Relaxed structures: Fe6CuSn4

Hydrostatic pressure was applied to Fe6CuSn4. The atoms and the lattice relaxed at each pressure.

Fe6CuSn4 (R-3m), at 5 GPa, spin-polarized, relaxed in PBEsol (VASP):
{"group": "R-3m", "cell": {"a": 5.229, "c": 20.093}, "sites": [["Cu", "3a", 0, 0, 0], ["Fe", "18h", 0.0215, 0.5108, 0.1107], ["Sn", "6c", 0, 0, 0.1216], ["Sn", "6c", 0, 0, 0.3299]]}

Fe6CuSn4 (R-3m), at 10 GPa, spin-polarized, relaxed in PBEsol (VASP):
{"group": "R-3m", "cell": {"a": 5.173, "c": 19.932}, "sites": [["Cu", "3a", 0, 0, 0], ["Fe", "18h", 0.02, 0.51, 0.1103], ["Sn", "6c", 0, 0, 0.1217], ["Sn", "6c", 0, 0, 0.3301]]}

Fe6CuSn4 (R-3m), at 20 GPa, spin-polarized, relaxed in PBEsol (VASP):
{"group": "R-3m", "cell": {"a": 5.081, "c": 19.652}, "sites": [["Cu", "3a", 0, 0, 0], ["Fe", "18h", 0.0181, 0.5091, 0.1097], ["Sn", "6c", 0, 0, 0.1218], ["Sn", "6c", 0, 0, 0.3303]]}
